Relaxed structures: K4HgAs2

In K4HgAs2, every Hg atom was replaced by Be, Zn or Cd. Each began in the structure of K4HgAs2, and the atoms and the lattice relaxed within its symmetry.

K4HgAs2 (R-3m), relaxed in PBEsol (VASP):
{"group": "R-3m", "cell": {"a": 5.713, "c": 27.714}, "sites": [["As", "6c", 0, 0, 0.0897], ["Hg", "3a", 0, 0, 0], ["K", "6c", 0, 0, 0.2077], ["K", "6c", 0, 0, 0.389]]}

K4HgAs2 (R-3m), relaxed in LDA (GPAW):
{"group": "R-3m", "cell": {"a": 5.575, "c": 27.213}, "sites": [["As", "6c", 0, 0, 0.0904], ["Hg", "3a", 0, 0, 0], ["K", "6c", 0, 0, 0.2074], ["K", "6c", 0, 0, 0.3887]]}

K4HgAs2 (R-3m), relaxed in r2SCAN (VASP):
{"group": "R-3m", "cell": {"a": 5.752, "c": 27.934}, "sites": [["As", "6c", 0, 0, 0.0892], ["Hg", "3a", 0, 0, 0], ["K", "6c", 0, 0, 0.2073], ["K", "6c", 0, 0, 0.3884]]}

K4HgAs2 (R-3m), relaxed in PBE+D3 (CP2K):
{"group": "R-3m", "cell": {"a": 5.797, "c": 27.803}, "sites": [["As", "6c", 0, 0, 0.0908], ["Hg", "3a", 0, 0, 0], ["K", "6c", 0, 0, 0.2091], ["K", "6c", 0, 0, 0.3913]]}

K4BeAs2 (R-3m), relaxed in LDA (GPAW):
{"group": "R-3m", "cell": {"a": 5.493, "c": 25.288}, "sites": [["As", "6c", 0, 0, 0.0813], ["Be", "3a", 0, 0, 0], ["K", "6c", 0, 0, 0.2086], ["K", "6c", 0, 0, 0.376]]}

K4ZnAs2 (R-3m), relaxed in LDA (GPAW):
{"group": "R-3m", "cell": {"a": 5.552, "c": 26.21}, "sites": [["As", "6c", 0, 0, 0.0862], ["K", "6c", 0, 0, 0.2085], ["K", "6c", 0, 0, 0.3834], ["Zn", "3a", 0, 0, 0]]}

K4CdAs2 (R-3m), relaxed in PBE+D3 (CP2K):
{"group": "R-3m", "cell": {"a": 5.829, "c": 27.72}, "sites": [["As", "6c", 0, 0, 0.0907], ["Cd", "3a", 0, 0, 0], ["K", "6c", 0, 0, 0.2096], ["K", "6c", 0, 0, 0.394]]}
